Relaxed structures: InGaTe2

A uniaxial stress strained InGaTe2 along [100]. Positive strain is tensile. Indices refer to the conventional cell of the ordered crystal (I222). On the tetragonal axes of the simpler crystal in which Ga and In aren't told apart, [100] is of the type <001>. The atoms and the rest of the lattice relaxed, so that the only stress is the imposed one.

InGaTe2 (I222), +0.75% uniaxial strain along [100], relaxed in PBE (GPAW):
{"group": "I222", "cell": {"a": 7.038, "b": 8.354, "c": 8.444}, "sites": [["Ga", "2a", 0, 0, 0], ["Ga", "2d", 0, 0.5, 0], ["In", "2b", 0, 0.5, 0.5], ["In", "2c", 0, 0, 0.5], ["Te", "8k", 0.2328, 0.3182, 0.8223]]}

InGaTe2 (I222), +1.5% uniaxial strain along [100], relaxed in PBE (GPAW):
{"group": "I222", "cell": {"a": 7.09, "b": 8.336, "c": 8.43}, "sites": [["Ga", "2a", 0, 0, 0], ["Ga", "2d", 0, 0.5, 0], ["In", "2b", 0, 0.5, 0.5], ["In", "2c", 0, 0, 0.5], ["Te", "8k", 0.2328, 0.3184, 0.8226]]}

InGaTe2 (I222), +2.25% uniaxial strain along [100], relaxed in PBE (GPAW):
{"group": "I222", "cell": {"a": 7.143, "b": 8.319, "c": 8.417}, "sites": [["Ga", "2a", 0, 0, 0], ["Ga", "2d", 0, 0.5, 0], ["In", "2b", 0, 0.5, 0.5], ["In", "2c", 0, 0, 0.5], ["Te", "8k", 0.2328, 0.3186, 0.823]]}

InGaTe2 (I222), +2.25% uniaxial strain along [100], other dimensions held, relaxed in PBE (GPAW):
{"group": "I222", "cell": {"a": 7.143, "b": 8.372, "c": 8.459}, "sites": [["Ga", "2a", 0, 0, 0], ["Ga", "2d", 0, 0.5, 0], ["In", "2b", 0, 0.5, 0.5], ["In", "2c", 0, 0, 0.5], ["Te", "8k", 0.2328, 0.3196, 0.8238]]}
